Monoclinic FeTaO4 from first principles

The starting structure is that of VO2 (P2_1/c), with V replaced by equal parts of Fe and Ta in one ordered arrangement.

How was it computed?
PBE: plane-wave DFT (VASP), gave the structure
PET-OMat-S: machine-learned potential, relaxed for itself

Computing times, on virtual CPUs of a shared server
Method | k-points | One run
PBE (VASP) | 5×5×5 | 2.3 min on 6 CPUs
PET-OMat-S | n/a | under 1 s on 1 CPU
One run is the wall time to compute the 12-atom cell from scratch, at fixed geometry with those k-points, plus any analysis of its bands, orbitals and charges, which differs between methods.

Bulk FeTaO4 was computed with one antiparallel order, which can lower its symmetry. At its relaxed geometry under PBE, the parallel order ends about 230 meV per magnetic atom higher, and no other order was tried.

Where are the atoms?
The crystal is monoclinic (P21/c). Its primitive cell in POSCAR format:
FeTaO4
1.0
0 -4.7442 0
5.6226 0 -0.0001
-2.3392 0 5.1233
O Fe Ta
8 2 2
Direct
0.555 0.0937 0.3954
0.047 0.8931 0.0903
0.953 0.8931 0.5903
0.445 0.0937 0.8954
0.055 0.4063 0.6046
0.547 0.6069 0.9097
0.453 0.6069 0.4097
0.945 0.4063 0.1046
0.75 0.25 0.75
0.25 0.25 0.25
0.25 0.75 0.75
0.75 0.75 0.25

What does the calculation predict?
Property | Method and value
Band gap (eV) | PBE gives 0.55
Formation energy (eV/atom) | PBE gives −2.146
Volume per atom (Å³) | PBE gives 11.39, PET-OMat-S gives 11.52
Bulk modulus (GPa) | PET-OMat-S gives 192

In PBE the valence edge is mainly O p and Fe d; the conduction edge is mainly Fe d.

What has been measured?
A sample of this composition has been made, with a cell that fits P42/mnm (quoted by Hiroi, 2015).

What is known of its stability?
At 0 K, PET-OMat-S finds no imaginary vibration in a supercell of 24 atoms.